Relaxed structures: BiSbSeTe2

In a sheet of BiSbSeTe2, one Te atom in 8 (site 2 of 4) was replaced by P, As or I. All runs used one cell of 20 atoms, in which the atoms and the in-plane lattice relaxed.

A sheet of BiSbSeTe2, relaxed in PBE (GPAW):
20
Lattice="4.2731 7.418 0 -8.5463 0 0 0 0 20.3144" pbc="T T F"
Te -6.41 1.194 6.43
Te -2.137 1.194 6.43
Se -4.273 5.003 6.577
Se 0 5.003 6.577
Sb -2.137 6.132 8.029
Sb 2.137 6.132 8.029
Bi -4.273 2.554 8.205
Bi 0 2.554 8.205
Te -4.273 7.369 10.041
Te 0 7.369 10.041
Se -2.137 3.715 10.122
Se 2.137 3.715 10.122
Bi -6.41 1.305 12.022
Bi -2.137 1.305 12.022
Sb -4.273 4.877 12.05
Sb 0 4.877 12.05
Te -2.137 6.114 13.723
Te 2.137 6.114 13.723
Te -4.273 2.536 13.864
Te 0 2.536 13.864

P substituting for Te (site 2 of 4) in a sheet of BiSbSeTe2, 1 in 8, spin-polarized, relaxed in PBE (GPAW):
20
Lattice="4.2241 7.4041 0 -8.4481 0 0 0 0 20.3144" pbc="T T F"
Te -6.309 1.116 6.465
Te -2.139 1.116 6.465
Se 0 5.001 6.646
Se -4.224 4.914 6.745
Bi 0 2.502 8.183
Bi -4.224 2.56 8.181
Sb -1.946 6.164 8.265
Sb 1.946 6.164 8.265
P 0 7.204 9.969
Se -2.097 3.718 10.107
Se 2.097 3.718 10.107
Te -4.224 7.357 10.073
Sb 0 5.09 11.691
Bi -6.287 1.296 11.99
Bi -2.161 1.296 11.99
Sb -4.224 4.9 12.1
Te 0 2.539 13.649
Te -2.052 6.118 13.667
Te 2.052 6.118 13.667
Te -4.224 2.555 13.9

As substituting for Te (site 2 of 4) in a sheet of BiSbSeTe2, 1 in 8, spin-polarized, relaxed in PBE (GPAW):
20
Lattice="4.2453 7.3816 0 -8.4905 0 0 0 0 20.3144" pbc="T T F"
Te -6.355 1.141 6.446
Te -2.136 1.141 6.446
Se 0 4.992 6.628
Se -4.245 4.939 6.738
Bi -4.245 2.523 8.189
Bi 0 2.514 8.192
Sb -2.002 6.144 8.207
Sb 2.002 6.144 8.207
As 0 7.28 10.027
Se -2.111 3.704 10.109
Se 2.111 3.704 10.109
Te -4.245 7.328 10.061
Sb 0 5.008 11.799
Bi -6.313 1.271 11.974
Bi -2.178 1.271 11.974
Sb -4.245 4.861 12.086
Te 0 2.546 13.676
Te -2.083 6.084 13.686
Te 2.083 6.084 13.686
Te -4.245 2.518 13.886

I substituting for Te (site 2 of 4) in a sheet of BiSbSeTe2, 1 in 8, spin-polarized, relaxed in PBE (GPAW):
20
Lattice="4.3688 7.4624 0 -8.7376 0 0 0 0 20.3144" pbc="T T F"
Te -6.56 1.244 6.477
Te -2.177 1.244 6.477
Se -4.369 5.038 6.535
Se 0 5.064 6.597
Sb -2.211 6.158 7.883
Sb 2.211 6.158 7.883
Bi -4.369 2.689 8.188
Bi 0 2.58 8.306
Te -4.369 7.418 10.039
I 0 7.419 10.037
Se -6.547 3.702 10.148
Se -2.191 3.702 10.148
Bi -6.616 1.324 12.049
Bi -2.122 1.324 12.049
Sb -4.369 4.893 12.05
Sb 0 4.87 12.171
Te -2.209 6.109 13.707
Te 2.209 6.109 13.707
Te -4.369 2.532 13.81
Te 0 2.514 13.867
